Relaxed structures: Ba2Au3Si

In Ba2Au3Si, one Au atom in 12 (next to 2 Si) was replaced by Zn, Ga or Ag. All runs used one cell of 24 atoms, in which the atoms and the lattice relaxed.

Ba2Au3Si (Pmm2), relaxed in HSE06:
{"group": "Pmm2", "cell": {"a": 4.58, "b": 4.6, "c": 8.035}, "sites": [["Au", "1c", 0.5, 0, 0.333], ["Au", "1c", 0.5, 0, 0.6945], ["Au", "1d", 0.5, 0.5, 0.12], ["Ba", "1a", 0, 0, 0.9994], ["Ba", "1b", 0, 0.5, 0.497], ["Si", "1d", 0.5, 0.5, 0.8068]]}

Ba2Au3Si (Pmm2), relaxed in HISS:
{"group": "Pmm2", "cell": {"a": 4.588, "b": 4.596, "c": 8.029}, "sites": [["Au", "1b", 0, 0.5, 0.881], ["Au", "1d", 0.5, 0.5, 0.3043], ["Au", "1d", 0.5, 0.5, 0.6671], ["Ba", "1a", 0, 0, 0.5027], ["Ba", "1c", 0.5, 0, 0.0006], ["Si", "1b", 0, 0.5, 0.1937]]}

Zn substituting for Au (next to 2 Si) in Ba2Au3Si (Pmm2), 1 in 12, relaxed in r2SCAN:
{"group": "Fmm2", "cell": {"a": 9.086, "b": 18.364, "c": 16.024}, "sites": [["Au", "4a", 0, 0, 0.2996], ["Au", "4a", 0, 0, 0.7922], ["Au", "4a", 0, 0, 0.9739], ["Au", "8b", 0.25, 0.25, 0.1852], ["Au", "8c", 0, 0.2494, 0.2915], ["Au", "8c", 0, 0.2497, 0.4711], ["Au", "8d", 0.2476, 0, 0.1873], ["Ba", "8c", 0, 0.1246, 0.1248], ["Ba", "8c", 0, 0.1253, 0.6253], ["Ba", "16e", 0.2476, 0.126, 0.8711], ["Si", "8b", 0.25, 0.25, 0.029], ["Si", "8d", 0.2424, 0, 0.5298], ["Zn", "4a", 0, 0, 0.4635]]}

Zn substituting for Au (next to 2 Si) in Ba2Au3Si (Pmm2), 1 in 12, relaxed in PBEsol:
{"group": "Fmm2", "cell": {"a": 9.004, "b": 17.939, "c": 15.845}, "sites": [["Au", "4a", 0, 0, 0.2984], ["Au", "4a", 0, 0, 0.7926], ["Au", "4a", 0, 0, 0.9725], ["Au", "8b", 0.25, 0.25, 0.1863], ["Au", "8c", 0, 0.2493, 0.4697], ["Au", "8c", 0, 0.2495, 0.2916], ["Au", "8d", 0.2482, 0, 0.1883], ["Ba", "8c", 0, 0.1245, 0.1255], ["Ba", "8c", 0, 0.1252, 0.6259], ["Ba", "16e", 0.2475, 0.1256, 0.8701], ["Si", "8b", 0.25, 0.25, 0.0297], ["Si", "8d", 0.2437, 0, 0.5304], ["Zn", "4a", 0, 0, 0.4628]]}

Zn substituting for Au (next to 2 Si) in Ba2Au3Si (Pmm2), 1 in 12, relaxed in HSE06:
{"group": "Fmm2", "cell": {"a": 9.114, "b": 18.444, "c": 16.111}, "sites": [["Au", "4a", 0, 0, 0.0256], ["Au", "4a", 0, 0, 0.2078], ["Au", "4a", 0, 0, 0.7012], ["Au", "8b", 0.25, 0.25, 0.3155], ["Au", "8c", 0, 0.2495, 0.7086], ["Au", "8c", 0, 0.2496, 0.5282], ["Au", "8d", 0.2477, 0, 0.8132], ["Ba", "8c", 0, 0.1249, 0.8761], ["Ba", "8c", 0, 0.1254, 0.3759], ["Ba", "16e", 0.2475, 0.1261, 0.1273], ["Si", "8b", 0.25, 0.25, 0.4716], ["Si", "8d", 0.2433, 0, 0.47], ["Zn", "4a", 0, 0, 0.5366]]}

Zn substituting for Au (next to 2 Si) in Ba2Au3Si (Pmm2), 1 in 12, relaxed in HISS:
{"group": "Fmm2", "cell": {"a": 9.085, "b": 18.531, "c": 16.086}, "sites": [["Au", "4a", 0, 0, 0.2992], ["Au", "4a", 0, 0, 0.7921], ["Au", "4a", 0, 0, 0.9748], ["Au", "8b", 0.25, 0.25, 0.1839], ["Au", "8c", 0, 0.2495, 0.2912], ["Au", "8c", 0, 0.2497, 0.4723], ["Au", "8d", 0.2476, 0, 0.1864], ["Ba", "8c", 0, 0.1247, 0.1237], ["Ba", "8c", 0, 0.1252, 0.624], ["Ba", "16e", 0.2476, 0.1259, 0.8731], ["Si", "8b", 0.25, 0.25, 0.028], ["Si", "8d", 0.2429, 0, 0.5299], ["Zn", "4a", 0, 0, 0.4641]]}

Ga substituting for Au (next to 2 Si) in Ba2Au3Si (Pmm2), 1 in 12, relaxed in r2SCAN:
{"group": "Fmm2", "cell": {"a": 9.011, "b": 18.536, "c": 16.048}, "sites": [["Au", "4a", 0, 0, 0.0266], ["Au", "4a", 0, 0, 0.2074], ["Au", "4a", 0, 0, 0.7006], ["Au", "8b", 0.25, 0.25, 0.3148], ["Au", "8c", 0, 0.2492, 0.7087], ["Au", "8c", 0, 0.2497, 0.03], ["Au", "8d", 0.247, 0, 0.812], ["Ba", "8c", 0, 0.1248, 0.8755], ["Ba", "8c", 0, 0.1263, 0.3754], ["Ba", "16e", 0.2478, 0.1273, 0.1289], ["Ga", "4a", 0, 0, 0.539], ["Si", "8b", 0.25, 0.25, 0.4701], ["Si", "8d", 0.2405, 0, 0.4683]]}

Ga substituting for Au (next to 2 Si) in Ba2Au3Si (Pmm2), 1 in 12, relaxed in PBEsol:
{"group": "Fmm2", "cell": {"a": 8.938, "b": 18.083, "c": 15.882}, "sites": [["Au", "4a", 0, 0, 0.0282], ["Au", "4a", 0, 0, 0.2072], ["Au", "4a", 0, 0, 0.7015], ["Au", "8b", 0.25, 0.25, 0.3138], ["Au", "8c", 0, 0.2491, 0.7085], ["Au", "8c", 0, 0.2497, 0.531], ["Au", "8d", 0.2478, 0, 0.8109], ["Ba", "8c", 0, 0.1246, 0.875], ["Ba", "8c", 0, 0.126, 0.3745], ["Ba", "16e", 0.2475, 0.1267, 0.1299], ["Ga", "4a", 0, 0, 0.5394], ["Si", "8b", 0.25, 0.25, 0.4698], ["Si", "8d", 0.2423, 0, 0.4678]]}

Ga substituting for Au (next to 2 Si) in Ba2Au3Si (Pmm2), 1 in 12, relaxed in HSE06:
{"group": "Fmm2", "cell": {"a": 9.036, "b": 18.631, "c": 16.114}, "sites": [["Au", "4a", 0, 0, 0.0261], ["Au", "4a", 0, 0, 0.2074], ["Au", "4a", 0, 0, 0.7003], ["Au", "8b", 0.25, 0.25, 0.3155], ["Au", "8c", 0, 0.2495, 0.7089], ["Au", "8c", 0, 0.2498, 0.0292], ["Au", "8d", 0.2464, 0, 0.8126], ["Ba", "8c", 0, 0.1253, 0.8767], ["Ba", "8c", 0, 0.1266, 0.3769], ["Ba", "16e", 0.2482, 0.128, 0.127], ["Ga", "4a", 0, 0, 0.5388], ["Si", "8b", 0.25, 0.25, 0.4709], ["Si", "8d", 0.24, 0, 0.4683]]}

Ga substituting for Au (next to 2 Si) in Ba2Au3Si (Pmm2), 1 in 12, relaxed in HISS:
{"group": "Fmm2", "cell": {"a": 9.002, "b": 18.72, "c": 16.097}, "sites": [["Au", "4a", 0, 0, 0.0257], ["Au", "4a", 0, 0, 0.2076], ["Au", "4a", 0, 0, 0.6993], ["Au", "8b", 0.25, 0.25, 0.3162], ["Au", "8c", 0, 0.2495, 0.709], ["Au", "8c", 0, 0.2497, 0.0288], ["Au", "8d", 0.2458, 0, 0.8131], ["Ba", "8c", 0, 0.1252, 0.877], ["Ba", "8c", 0, 0.1264, 0.3771], ["Ba", "16e", 0.2484, 0.1279, 0.1266], ["Ga", "4a", 0, 0, 0.5381], ["Si", "8b", 0.25, 0.25, 0.4712], ["Si", "8d", 0.2393, 0, 0.4685]]}

Ag substituting for Au (next to 2 Si) in Ba2Au3Si (Pmm2), 1 in 12, relaxed in r2SCAN:
{"group": "Fmm2", "cell": {"a": 9.224, "b": 18.207, "c": 15.985}, "sites": [["Ag", "4a", 0, 0, 0.5323], ["Au", "4a", 0, 0, 0.0274], ["Au", "4a", 0, 0, 0.2083], ["Au", "4a", 0, 0, 0.7087], ["Au", "8b", 0.25, 0.25, 0.3142], ["Au", "8c", 0, 0.2491, 0.5279], ["Au", "8c", 0, 0.2498, 0.7086], ["Au", "8d", 0.2481, 0, 0.3135], ["Ba", "8c", 0, 0.125, 0.3746], ["Ba", "8c", 0, 0.1252, 0.8738], ["Ba", "16e", 0.2476, 0.1254, 0.1286], ["Si", "8b", 0.25, 0.25, 0.4712], ["Si", "8d", 0.2476, 0, 0.9699]]}

Ag substituting for Au (next to 2 Si) in Ba2Au3Si (Pmm2), 1 in 12, relaxed in PBEsol:
{"group": "Fmm2", "cell": {"a": 9.128, "b": 17.819, "c": 15.795}, "sites": [["Ag", "4a", 0, 0, 0.7829], ["Au", "4a", 0, 0, 0.2788], ["Au", "4a", 0, 0, 0.4578], ["Au", "4a", 0, 0, 0.9591], ["Au", "8b", 0.25, 0.25, 0.0631], ["Au", "8c", 0, 0.249, 0.7792], ["Au", "8c", 0, 0.2499, 0.9585], ["Au", "8d", 0.2483, 0, 0.5624], ["Ba", "8c", 0, 0.1251, 0.624], ["Ba", "8c", 0, 0.1252, 0.1233], ["Ba", "16e", 0.2479, 0.1254, 0.3796], ["Si", "8b", 0.25, 0.25, 0.2207], ["Si", "8d", 0.2481, 0, 0.2195]]}

Ag substituting for Au (next to 2 Si) in Ba2Au3Si (Pmm2), 1 in 12, relaxed in HSE06:
{"group": "Fmm2", "cell": {"a": 9.248, "b": 18.277, "c": 16.074}, "sites": [["Ag", "4a", 0, 0, 0.5317], ["Au", "4a", 0, 0, 0.0268], ["Au", "4a", 0, 0, 0.2084], ["Au", "4a", 0, 0, 0.7094], ["Au", "8b", 0.25, 0.25, 0.3148], ["Au", "8c", 0, 0.249, 0.5275], ["Au", "8c", 0, 0.2497, 0.7087], ["Au", "8d", 0.2477, 0, 0.3141], ["Ba", "8c", 0, 0.1251, 0.3755], ["Ba", "8c", 0, 0.1252, 0.8748], ["Ba", "16e", 0.2472, 0.1254, 0.1269], ["Si", "8b", 0.25, 0.25, 0.4716], ["Si", "8d", 0.2472, 0, 0.9702]]}

Ag substituting for Au (next to 2 Si) in Ba2Au3Si (Pmm2), 1 in 12, relaxed in HISS:
{"group": "Fmm2", "cell": {"a": 9.229, "b": 18.339, "c": 16.061}, "sites": [["Ag", "4a", 0, 0, 0.5313], ["Au", "4a", 0, 0, 0.0262], ["Au", "4a", 0, 0, 0.2086], ["Au", "4a", 0, 0, 0.7096], ["Au", "8b", 0.25, 0.25, 0.3153], ["Au", "8c", 0, 0.249, 0.5269], ["Au", "8c", 0, 0.2496, 0.7088], ["Au", "8d", 0.2475, 0, 0.3146], ["Ba", "8c", 0, 0.125, 0.3756], ["Ba", "8c", 0, 0.1253, 0.8747], ["Ba", "16e", 0.2471, 0.1254, 0.1267], ["Si", "8b", 0.25, 0.25, 0.4718], ["Si", "8d", 0.247, 0, 0.9702]]}
